Relaxed structures from a DFT study of interstitial Ni in BN (P63/mmc)

They can include metastable forms and reference structures, such as a clean host or a free molecule. Learned potentials proposed many of the starting structures, and made any amorphous part.

A periodic cell (B48N48Ni, charge +1, net moment 1 μB), relaxed in DD-RSH-CAM:
97
Lattice="3.7508 -6.4965 6.5286 -7.5016 0 6.5286 -5.001 -8.662 0" pbc="T T T"
B -1.246 -5.053 1.646
B -2.485 -7.209 1.719
N -5 -5.767 1.75
N -2.497 -5.773 1.684
B -3.746 -5.049 1.7
N -3.749 -3.61 1.665
N -1.248 -3.606 1.652
B -2.502 -2.892 1.683
B 0.002 -2.898 1.654
N -2.508 -1.447 1.734
N 0.002 -1.431 1.705
B -3.723 -9.387 1.791
N -6.253 -7.937 1.798
N -3.747 -7.935 1.803
B -4.998 -7.195 1.829
B -1.275 -0.729 1.798
N -0.002 -7.215 4.846
B -0.009 -5.771 4.839
N 1.243 -5.048 4.79
B -6.249 -3.614 4.839
B -4.989 -1.45 4.818
B -3.756 -12.265 4.861
N -5.001 -11.546 4.895
N -2.501 -11.55 4.887
B -7.501 -10.107 4.898
B -5.002 -10.103 4.919
B -2.501 -10.102 4.91
N -8.752 -9.381 4.863
N -6.252 -9.383 4.911
N -3.751 -9.383 4.918
N -1.252 -9.381 4.903
B -8.743 -7.939 4.856
B -6.25 -7.939 4.916
B -3.75 -7.938 4.925
B -1.254 -7.937 4.893
N -7.499 -7.215 4.894
N -5.001 -7.216 4.919
N -2.501 -7.215 4.913
B -7.502 -5.772 4.884
B -5 -5.772 4.91
B -2.503 -5.771 4.907
N -6.251 -5.052 4.888
N -1.252 -5.051 4.886
N -3.751 -5.049 4.909
B -3.75 -3.608 4.892
B -1.251 -3.607 4.896
N -5.002 -2.886 4.853
N -2.5 -2.886 4.9
Ni 3.705 -6.496 6.527
N -5 -10.107 8.144
B -6.248 -9.384 8.143
B -3.751 -9.384 8.145
N -6.252 -7.941 8.137
N -3.752 -7.94 8.136
B -5.003 -7.219 8.127
B -2.502 -7.22 8.14
N -7.5 -5.774 8.148
N -5.001 -5.774 8.134
N -2.501 -5.776 8.143
B -6.251 -5.054 8.139
B -3.75 -5.053 8.132
B -3.765 -13.705 8.243
N -6.252 -12.272 8.153
N -3.751 -12.271 8.204
B -7.5 -11.549 8.152
B -5.004 -11.548 8.163
B -2.503 -11.544 8.219
N -9.994 -10.108 8.244
N -7.499 -10.106 8.16
N -2.501 -10.106 8.17
B -8.742 -9.383 8.202
B -1.25 -9.385 8.177
N -8.75 -7.94 8.197
N -1.252 -7.942 8.168
B -7.499 -7.217 8.155
B -0.008 -7.219 8.211
N -0.001 -5.776 8.2
B -1.252 -5.052 8.159
N -6.251 -3.606 8.159
N -3.75 -3.61 8.152
B -4.996 -2.891 8.181
B -3.751 -7.962 11.225
N -5.005 -7.221 11.244
B -7.476 -14.429 11.267
N -8.753 -13.724 11.348
N -6.244 -13.71 11.339
N -3.751 -9.389 11.306
B -6.269 -7.948 11.329
N -2.499 -7.219 11.264
B -5.027 -5.767 11.251
B -8.754 -12.257 11.399
B -6.25 -12.265 11.382
N -7.503 -11.549 11.406
N -5.003 -11.546 11.397
B -7.508 -10.103 11.407
B -5.005 -10.107 11.356
N -6.254 -9.384 11.369

A periodic cell (B48N48Ni), relaxed in DD-RSH-CAM:
97
Lattice="3.7508 -6.4965 6.5286 -7.5016 0 6.5286 -5.001 -8.662 0" pbc="T T T"
B -3.732 -9.38 1.733
N -3.736 -7.935 1.742
B -4.983 -7.206 1.726
B -2.488 -7.213 1.683
N -4.992 -5.768 1.671
N -2.489 -5.771 1.666
B -3.739 -5.05 1.67
B -1.24 -5.047 1.661
N -3.748 -3.61 1.68
N -1.24 -3.604 1.702
B -2.499 -2.893 1.74
B 0.012 -2.887 1.708
N -6.237 -7.938 1.761
N -2.515 -1.456 1.825
N 0.012 -1.44 1.779
B -1.264 -0.738 1.806
B -3.749 -12.265 4.849
N 0.006 -7.214 4.848
B 0.002 -5.767 4.845
N 1.241 -5.038 4.804
B -4.993 -1.439 4.844
N -4.998 -11.543 4.892
N -2.493 -11.545 4.853
B -7.496 -10.104 4.905
B -4.995 -10.102 4.911
B -2.493 -10.104 4.889
N -8.744 -9.381 4.883
N -6.245 -9.381 4.92
N -3.743 -9.381 4.912
N -1.243 -9.379 4.888
B -8.743 -7.938 4.874
B -6.244 -7.938 4.919
B -3.745 -7.939 4.917
B -1.244 -7.936 4.887
N -7.493 -7.216 4.904
N -4.995 -7.215 4.921
N -2.495 -7.217 4.909
B -7.495 -5.773 4.896
B -4.995 -5.772 4.915
B -2.495 -5.773 4.906
N -6.245 -5.052 4.902
N -3.745 -5.052 4.913
N -1.249 -5.048 4.888
B -6.244 -3.609 4.876
B -3.747 -3.608 4.905
B -1.247 -3.605 4.899
N -4.994 -2.884 4.88
N -2.498 -2.885 4.912
Ni 2.986 -6.744 6.515
N -6.242 -12.267 8.14
B -7.492 -11.544 8.136
B -4.993 -11.544 8.143
N -7.493 -10.1 8.139
N -4.994 -10.101 8.131
B -6.243 -9.378 8.131
B -3.743 -9.381 8.136
N -6.241 -7.934 8.132
N -3.743 -7.937 8.13
B -4.991 -7.212 8.127
N -4.992 -5.768 8.127
N -2.492 -5.77 8.143
B -3.742 -5.047 8.136
N -3.742 -3.602 8.137
B -3.747 -13.71 8.216
N -3.745 -12.271 8.168
B -2.494 -11.547 8.173
N -9.989 -10.1 8.194
N -2.494 -10.105 8.154
B -8.739 -9.376 8.167
B -1.245 -9.382 8.185
N -8.741 -7.933 8.173
N -1.247 -7.938 8.189
B -7.49 -7.212 8.15
B -2.494 -7.214 8.152
N -7.492 -5.769 8.156
N 0.008 -5.771 8.211
B -6.241 -5.048 8.152
B -1.242 -5.049 8.161
N -6.242 -3.604 8.174
B -4.991 -2.882 8.168
B 0 -7.218 8.255
N -4.993 -7.221 11.226
B -7.487 -14.426 11.298
N -8.734 -13.699 11.264
B -8.742 -12.265 11.339
B -6.252 -7.942 11.339
B -3.738 -7.944 11.32
N -2.484 -7.211 11.295
B -5.001 -5.759 11.343
N -6.239 -13.708 11.361
B -6.243 -12.266 11.382
N -7.492 -11.542 11.378
N -4.993 -11.546 11.407
B -7.495 -10.102 11.397
B -4.992 -10.104 11.386
N -6.245 -9.381 11.381
N -3.741 -9.389 11.371

A periodic cell (B48N48Ni, charge -1, net moment 1 μB), relaxed in DD-RSH-CAM:
97
Lattice="3.7508 -6.4965 6.5286 -7.5016 0 6.5286 -5.001 -8.662 0" pbc="T T T"
B -3.769 -9.372 1.597
N -6.274 -7.929 1.564
N -3.768 -7.931 1.566
B -5.02 -7.209 1.573
B -2.518 -7.211 1.614
N -5.017 -5.765 1.571
N -2.515 -5.767 1.611
B -3.766 -5.045 1.597
N -3.764 -3.602 1.611
N -1.265 -3.601 1.632
B -2.514 -2.88 1.612
B -0.016 -2.874 1.642
N -2.518 -1.436 1.602
N -0.02 -1.431 1.596
B -1.27 -0.709 1.583
B -1.26 -5.048 1.658
N -5.006 -7.218 4.379
N -6.258 -9.389 4.741
N -3.755 -9.389 4.746
B -6.252 -7.93 4.705
B -3.762 -7.931 4.702
B -7.503 -10.101 4.823
B -5.007 -10.105 4.774
B -2.511 -10.1 4.844
B -8.757 -7.931 4.843
N -7.52 -7.208 4.752
N -2.497 -7.207 4.757
B -7.512 -5.766 4.795
B -5.009 -5.788 4.768
B -2.504 -5.765 4.79
N -6.269 -5.04 4.773
N -3.749 -5.042 4.764
B -3.755 -3.61 4.834
B -3.757 -12.266 4.898
N -5.006 -11.547 4.854
N -2.506 -11.545 4.9
N -8.757 -9.378 4.861
N -1.259 -9.375 4.878
B -1.259 -7.928 4.854
N -0.006 -7.209 4.92
B -0.006 -5.767 4.909
N -1.253 -5.045 4.866
N 1.244 -5.046 4.937
B -6.262 -3.608 4.859
B -1.256 -3.604 4.859
N -5.007 -2.883 4.873
N -2.506 -2.882 4.851
B -5.005 -1.44 4.897
Ni -5.003 -7.251 6.266
B -3.773 -13.704 8.129
N -6.27 -12.261 8.21
N -3.768 -12.26 8.15
B -7.521 -11.537 8.232
B -5.019 -11.534 8.204
B -2.515 -11.54 8.15
N -10.022 -10.093 8.165
N -7.524 -10.098 8.244
N -2.511 -10.1 8.207
B -8.771 -9.374 8.203
B -1.264 -9.376 8.187
N -8.775 -7.933 8.206
N -1.26 -7.934 8.22
B -5.019 -7.199 8.239
B -0.017 -7.21 8.165
N -0.021 -5.766 8.159
B -1.275 -5.045 8.212
N -6.272 -3.591 8.238
B -5.02 -2.874 8.221
N -5.017 -10.096 8.274
B -6.275 -9.37 8.324
B -3.758 -9.371 8.311
B -7.52 -7.217 8.309
B -2.515 -7.217 8.318
N -7.516 -5.764 8.27
N -2.52 -5.765 8.289
B -6.259 -5.036 8.334
B -3.777 -5.034 8.348
N -3.769 -3.589 8.26
N -6.296 -7.947 8.423
N -3.74 -7.947 8.421
N -5.018 -5.727 8.464
N -6.258 -13.707 11.432
B -6.26 -12.263 11.432
N -5.012 -11.541 11.407
B -7.512 -10.096 11.445
B -5.011 -10.098 11.444
N -3.76 -9.378 11.449
B -7.507 -14.431 11.462
N -8.756 -13.709 11.477
B -8.759 -12.266 11.457
N -7.51 -11.541 11.452
N -6.26 -9.376 11.467
B -6.258 -7.931 11.46
B -3.758 -7.934 11.46
N -5.007 -7.211 11.486
N -2.505 -7.212 11.464
B -5.007 -5.769 11.467

A periodic cell (B48N48Ni, charge -2), relaxed in DD-RSH-CAM:
97
Lattice="3.7508 -6.4965 6.5286 -7.5016 0 6.5286 -5.001 -8.662 0" pbc="T T T"
N -3.772 -3.594 1.609
N -1.271 -3.597 1.632
B -2.525 -2.874 1.609
N -2.523 -1.434 1.602
B -3.763 -9.357 1.697
B -2.532 -7.222 1.707
N -2.52 -5.766 1.687
B -3.788 -5.048 1.695
B -1.28 -5.044 1.668
B -0.021 -2.866 1.653
N -0.019 -1.431 1.675
B -1.273 -0.691 1.688
N -6.285 -7.938 1.775
N -3.75 -7.942 1.774
N -5.02 -5.746 1.777
B -5.016 -7.21 2.246
N -5.013 -7.211 3.847
B -6.133 -7.863 4.749
B -3.886 -7.862 4.743
B -5.007 -5.913 4.747
B -7.479 -10.092 4.818
B -5.009 -10.104 4.778
B -2.54 -10.079 4.845
N -6.242 -9.38 4.754
N -3.776 -9.377 4.758
B -8.729 -7.924 4.845
B -1.291 -7.918 4.844
N -7.502 -7.199 4.767
N -2.517 -7.198 4.758
B -7.513 -5.768 4.792
B -2.503 -5.768 4.776
N -6.268 -5.061 4.766
N -3.746 -5.061 4.752
B -6.251 -3.637 4.845
B -3.752 -3.635 4.817
B -1.252 -3.606 4.849
N -2.501 -2.887 4.84
B -3.757 -12.267 4.899
N -5.002 -11.556 4.852
N -2.513 -11.538 4.9
N -8.747 -9.378 4.86
N -1.27 -9.371 4.875
N -0.013 -7.21 4.901
B -0.005 -5.767 4.897
N 1.252 -5.052 4.927
N -1.243 -5.044 4.851
N -5.002 -2.89 4.861
B -4.992 -1.446 4.89
Ni -4.999 -7.211 6.266
B -0.017 -7.208 8.147
B -3.754 -13.718 8.231
N -6.266 -12.263 8.18
N -3.765 -12.263 8.228
B -7.513 -11.541 8.177
B -5.006 -11.547 8.207
B -2.499 -11.544 8.24
N -10.012 -10.101 8.156
N -7.514 -10.099 8.187
N -5.015 -10.098 8.234
N -2.519 -10.088 8.181
B -8.767 -9.375 8.175
B -6.265 -9.381 8.241
B -3.762 -9.378 8.238
B -1.268 -9.373 8.161
N -8.762 -7.934 8.183
N -1.272 -7.926 8.162
B -7.525 -7.21 8.238
B -2.514 -7.207 8.226
N -7.522 -5.764 8.23
N -2.519 -5.763 8.216
N -0.024 -5.767 8.154
B -6.276 -5.037 8.243
B -3.766 -5.039 8.237
B -1.264 -5.045 8.175
N -6.269 -3.598 8.193
N -3.765 -3.6 8.186
B -5.017 -2.875 8.174
N -6.271 -7.935 8.317
N -3.765 -7.93 8.313
N -5.02 -5.758 8.319
B -5.019 -7.207 8.352
N -6.253 -13.705 11.429
B -6.264 -12.261 11.432
N -7.518 -11.538 11.448
N -5.023 -11.535 11.4
B -7.527 -10.091 11.441
B -5.014 -10.099 11.432
N -3.756 -9.385 11.433
B -7.499 -14.431 11.463
N -8.754 -13.708 11.464
B -8.767 -12.261 11.46
N -6.267 -9.374 11.45
B -6.267 -7.931 11.459
B -3.752 -7.943 11.463
N -5.006 -7.216 11.474
N -2.501 -7.216 11.454
B -5.001 -5.77 11.479

A periodic cell (B48N48Ni, charge +4), relaxed in DD-RSH-CAM:
97
Lattice="3.7508 -6.4965 6.5286 -7.5016 0 6.5286 -5.001 -8.662 0" pbc="T T T"
Ni 0.002 -0.006 0.009
B -2.484 -7.208 1.635
N -2.502 -5.778 1.641
B -1.246 -5.058 1.628
N -1.249 -3.614 1.649
B 0 -2.915 1.647
N -3.765 -7.951 1.658
N -6.244 -7.949 1.686
N -5.004 -5.767 1.745
B -3.747 -5.049 1.687
N -3.751 -3.613 1.679
B -2.504 -2.899 1.693
N 0 -1.437 1.674
B -3.719 -9.408 1.79
B -5.004 -7.182 1.795
N -2.51 -1.453 1.752
B -1.284 -0.744 1.802
B -8.744 -7.941 4.847
N 1.24 -5.047 4.812
B -3.755 -12.262 4.868
N -5.003 -11.547 4.891
N -2.502 -11.546 4.907
B -7.502 -10.11 4.891
B -5.003 -10.106 4.906
B -2.503 -10.1 4.923
N -8.751 -9.384 4.878
N -6.252 -9.382 4.887
N -3.755 -9.38 4.91
N -1.254 -9.381 4.937
B -6.256 -7.936 4.896
B -3.756 -7.937 4.92
B -1.258 -7.941 4.931
N -7.502 -7.216 4.871
N -5.006 -7.216 4.9
N -2.506 -7.217 4.924
N -0.001 -7.219 4.917
B -7.504 -5.772 4.869
B -5.004 -5.771 4.898
B -2.505 -5.774 4.913
B -0.009 -5.777 4.873
N -6.252 -5.052 4.878
N -3.752 -5.053 4.907
N -1.252 -5.054 4.898
B -6.246 -3.615 4.851
B -3.748 -3.612 4.897
B -1.251 -3.61 4.894
N -4.999 -2.886 4.884
N -2.499 -2.888 4.899
B -4.981 -1.454 4.882
B -7.497 -7.218 8.146
B -4.997 -7.224 8.15
N -7.499 -5.778 8.14
B -3.77 -13.705 8.194
N -6.252 -12.273 8.17
N -3.753 -12.274 8.19
B -7.502 -11.55 8.177
B -5.003 -11.55 8.174
B -2.507 -11.545 8.222
N -7.5 -10.107 8.176
N -5.002 -10.107 8.165
N -2.502 -10.107 8.195
B -8.743 -9.385 8.203
B -6.25 -9.386 8.161
B -3.749 -9.388 8.173
B -1.249 -9.389 8.205
N -8.753 -7.941 8.162
N -6.249 -7.942 8.15
N -3.748 -7.944 8.17
N -1.251 -7.944 8.202
B -2.498 -7.223 8.173
B -0.007 -7.221 8.227
N -4.997 -5.78 8.16
N -2.499 -5.778 8.178
N 0 -5.777 8.195
B -6.251 -5.059 8.15
B -3.748 -5.056 8.161
B -1.25 -5.052 8.178
N -6.251 -3.614 8.168
N -3.749 -3.614 8.18
B -4.998 -2.899 8.206
N -9.992 -10.115 8.264
B -7.468 -14.416 11.276
N -6.242 -13.707 11.325
N -3.75 -9.394 11.33
B -3.748 -7.98 11.282
B -5.034 -5.753 11.288
N -8.751 -13.725 11.403
B -6.251 -12.261 11.383
B -8.752 -12.247 11.429
N -7.505 -11.547 11.427
N -5.002 -11.547 11.396
B -7.508 -10.103 11.45
B -5.006 -10.111 11.39
N -6.252 -9.381 11.439
B -6.272 -7.951 11.446
N -4.987 -7.21 11.422
N -2.509 -7.211 11.394

A periodic cell (B48N48Ni, charge +4, net moment 2 μB), relaxed in DD-RSH-CAM:
97
Lattice="3.7508 -6.4965 6.5286 -7.5016 0 6.5286 -5.001 -8.662 0" pbc="T T T"
B -2.479 -7.204 1.643
N -2.5 -5.774 1.64
B -1.246 -5.051 1.62
N -1.249 -3.608 1.635
B -0.002 -2.909 1.635
N -6.243 -7.944 1.678
N -3.758 -7.944 1.677
N -5.002 -5.766 1.744
B -3.746 -5.046 1.683
N -3.75 -3.61 1.67
B -2.502 -2.895 1.681
N -2.508 -1.448 1.742
N 0 -1.433 1.671
B -3.718 -9.401 1.798
B -5.001 -7.18 1.803
B -1.283 -0.739 1.802
B -8.746 -7.939 4.841
N 1.241 -5.047 4.789
B -6.248 -3.614 4.841
B -3.753 -12.264 4.858
N -5.004 -11.547 4.886
N -2.502 -11.55 4.899
B -7.5 -10.107 4.892
B -5.005 -10.104 4.906
B -2.499 -10.104 4.916
N -8.751 -9.382 4.875
N -6.252 -9.381 4.889
N -3.754 -9.382 4.905
N -1.255 -9.383 4.923
B -6.253 -7.938 4.896
B -3.75 -7.937 4.916
B -1.255 -7.943 4.91
N -7.499 -7.216 4.866
N -5.001 -7.217 4.894
N -2.502 -7.217 4.909
N -0.003 -7.218 4.887
B -7.504 -5.769 4.861
B -5.007 -5.772 4.891
B -2.499 -5.776 4.9
B -0.01 -5.776 4.85
N -6.252 -5.052 4.87
N -3.751 -5.051 4.898
N -1.253 -5.053 4.884
B -3.75 -3.604 4.891
B -1.252 -3.611 4.886
N -5.001 -2.885 4.878
N -2.5 -2.887 4.896
B -4.983 -1.454 4.873
Ni 3.75 -6.495 6.527
N -6.249 -7.94 8.146
B -7.499 -7.212 8.143
B -4.999 -7.22 8.14
N -7.5 -5.773 8.13
N -4.998 -5.774 8.149
B -6.256 -5.053 8.138
B -3.749 -5.048 8.149
B -3.77 -13.703 8.18
N -6.253 -12.269 8.16
N -3.752 -12.272 8.176
B -7.506 -11.544 8.168
B -5 -11.548 8.164
B -2.505 -11.544 8.213
N -7.502 -10.104 8.17
N -5.002 -10.105 8.157
N -2.502 -10.104 8.185
B -8.743 -9.38 8.202
B -6.253 -9.384 8.155
B -3.748 -9.384 8.165
B -1.249 -9.386 8.194
N -8.749 -7.937 8.165
N -3.751 -7.94 8.163
N -1.253 -7.94 8.19
B -2.501 -7.222 8.159
B -0.006 -7.217 8.214
N -2.501 -5.775 8.166
N -0.001 -5.774 8.18
B -1.25 -5.051 8.163
N -6.251 -3.609 8.156
N -3.751 -3.608 8.168
B -4.999 -2.892 8.195
N -9.993 -10.109 8.262
B -3.752 -7.977 11.249
B -7.47 -14.417 11.252
N -6.245 -13.709 11.311
N -3.75 -9.391 11.31
B -5.034 -5.756 11.255
N -8.753 -13.724 11.383
B -6.25 -12.262 11.372
B -8.752 -12.247 11.418
N -7.503 -11.548 11.417
N -5.002 -11.546 11.381
B -7.508 -10.104 11.432
B -5.006 -10.111 11.369
N -6.254 -9.383 11.41
B -6.273 -7.952 11.409
N -4.995 -7.212 11.375
N -2.51 -7.212 11.375

A periodic cell (B48N48Ni, charge -1, net moment 1 μB), relaxed in r2SCAN+rVV10:
97
Lattice="3.7508 -6.4965 6.5286 -7.5016 0 6.5286 -5.001 -8.662 0" pbc="T T T"
B -2.506 -7.239 1.673
N -5.001 -5.79 1.716
N -2.502 -5.793 1.664
B -3.752 -5.071 1.69
B -1.251 -5.066 1.662
N -3.757 -3.631 1.714
B -1.252 -0.744 1.749
B -3.747 -9.412 1.806
N -3.751 -7.961 1.762
B -5.007 -7.233 1.814
N -1.252 -3.627 1.752
B -2.51 -2.904 1.813
B 0.008 -2.905 1.795
N -6.252 -7.931 1.934
N -2.528 -1.479 1.943
N 0.027 -1.479 1.932
N -0.015 -7.219 4.745
N 1.236 -5.051 4.749
B -1.249 -7.944 4.845
B -0.009 -5.778 4.784
B -6.258 -3.617 4.84
B -3.755 -12.283 4.86
N -5.005 -11.557 4.94
N -2.501 -11.558 4.877
B -2.498 -10.116 4.909
N -8.752 -9.39 4.936
N -1.25 -9.391 4.871
B -8.752 -7.948 4.92
B -3.752 -7.949 4.942
N -7.502 -7.227 4.947
N -2.504 -7.225 4.905
B -7.502 -5.785 4.904
B -5.004 -5.783 4.931
B -2.505 -5.782 4.907
N -6.252 -5.063 4.901
N -3.755 -5.059 4.928
N -1.259 -5.057 4.881
B -3.757 -3.614 4.926
B -1.255 -3.615 4.93
N -5.004 -2.894 4.881
B -5.005 -1.446 4.857
B -7.503 -10.112 4.953
B -5.003 -10.114 4.951
N -6.252 -9.392 4.975
N -3.75 -9.392 4.951
B -6.252 -7.95 4.954
N -5.001 -7.226 4.955
N -2.505 -2.894 4.957
Ni 2.508 -7.218 6.257
B -7.499 -11.569 8.131
N -7.5 -10.125 8.123
N -5.003 -10.123 8.109
N -2.503 -10.125 8.146
B -6.251 -9.399 8.099
B -3.751 -9.401 8.107
N -8.754 -7.96 8.148
N -6.255 -7.958 8.067
N -3.751 -7.959 8.067
B -7.504 -7.235 8.109
B -5.002 -7.236 8.078
B -2.502 -7.239 8.127
N -7.502 -5.791 8.128
N -5.001 -5.792 8.065
N -2.499 -5.794 8.124
B -6.249 -5.07 8.126
B -3.75 -5.073 8.102
N -3.748 -3.628 8.124
N -6.249 -12.292 8.153
N -3.753 -12.284 8.229
B -5 -11.566 8.161
B -2.5 -11.566 8.206
N -9.995 -10.127 8.226
B -8.75 -9.404 8.161
B -1.253 -9.403 8.198
N -1.257 -7.961 8.207
B -1.243 -5.077 8.18
N -6.247 -3.631 8.199
B -4.999 -2.908 8.182
B -3.745 -13.727 8.334
B -0.004 -7.247 8.33
N 0.002 -5.796 8.279
N -5.002 -7.224 10.863
B -3.763 -7.941 11.249
B -5.003 -5.793 11.248
B -7.498 -14.441 11.305
N -8.742 -13.714 11.262
B -5.002 -10.119 11.3
N -6.252 -9.404 11.268
N -3.75 -9.405 11.263
B -6.241 -7.94 11.258
N -2.488 -7.22 11.274
N -6.248 -13.721 11.398
B -8.75 -12.283 11.357
B -6.251 -12.279 11.395
N -7.5 -11.558 11.387
N -5 -11.562 11.389
B -7.496 -10.113 11.358
